Crystal record: NbNi4P2 (P42/mnm)

The starting structure is a calculated one, made by putting other elements into a structure from the Materials Project or the Crystallography Open Database and relaxing it with the learned potential PET-OMat.

r2SCAN: meta-GGA DFT (our DFT code), gave the structure
HSE06: hybrid DFT (our DFT code), at the r2SCAN geometry
PBEsol: plane-wave DFT (our DFT code), relaxed for itself

Computing times, on virtual CPUs of a shared AMD EPYC server
Method | k-points | One run
r2SCAN (our DFT code) | 5×5×10 | 69 s on 1 CPU
r2SCAN (VASP) | 5×5×10 | not given
PBEsol (our DFT code) | 5×5×10 | 39 s on 1 CPU
r2SCAN (our DFT code, second run) | 5×5×10 | 58 s on 1 CPU
HSE06 (our DFT code) | 5×5×10 | 1.7 min on 8 CPUs
PBEsol+DMFT (w2dynamics) | 10×6×6 | not given
One run is the wall time to compute the 14-atom cell from scratch, at fixed geometry with those k-points, plus any analysis of its bands, orbitals and charges, which differs between methods. DMFT's k-points and times are for primitive cells, which can have fewer atoms, and one run covers its bands and all the iterations of its loop.

The properties listed below are for a state with no moment on Ni. The formation energy's elemental references include orthorhombic P. HSE06 tends to make a metal's bands too wide and its moments too large, so a GGA is often nearer to measurement. The density of states is a broadened average over interpolated bands, and can be 20% or more from the value at the Fermi level itself.

The crystal is tetragonal (P42/mnm). Its primitive cell in POSCAR format:
NbNi4P2
1.0
6.7957 0 0
0 6.7957 0
0 0 3.5073
P Ni Nb
4 8 2
Direct
0.2788 0.2788 0
0.7212 0.7212 0
0.2212 0.7788 0.5
0.7788 0.2212 0.5
0.1693 0.5818 0
0.8307 0.4182 0
0.9182 0.6693 0.5
0.0818 0.3307 0.5
0.6693 0.9182 0.5
0.3307 0.0818 0.5
0.4182 0.8307 0
0.5818 0.1693 0
0 0 0
0.5 0.5 0.5

At 0 K, PBEsol finds no imaginary vibration at the zone centre.

Property | Method and value
Formation energy (eV/atom) | r2SCAN gives −0.661, PBEsol gives −0.725
Volume per atom (Å³) | r2SCAN gives 11.57, PBEsol gives 11.45
Bulk modulus (GPa) | PBEsol gives 238
Density of states within 0.4 eV of E_F (states/eV per atom) | r2SCAN gives 0.65, HSE06 gives 0.44, PBEsol gives 0.68
Shear modulus (GPa) | PBEsol gives 98
Debye temperature from elasticity (K) | PBEsol gives 514

It has no band gap in r2SCAN, and the states at the Fermi level are mainly Ni d and Nb d. It has none in HSE06 either. Dynamical mean-field theory (PBEsol+DMFT in w2dynamics; U = 3 eV and J = 0.48 eV on Nb d; U = 8.5 eV and J = 0.93 eV on Ni d; a static U of 2 eV on P p) describes the paramagnet at 600 K. Such results depend on U and J, and some true Mott insulators stay metals. The paramagnet is a Fermi liquid. It has a mass enhancement of 1.3 and no large unscreened d moment.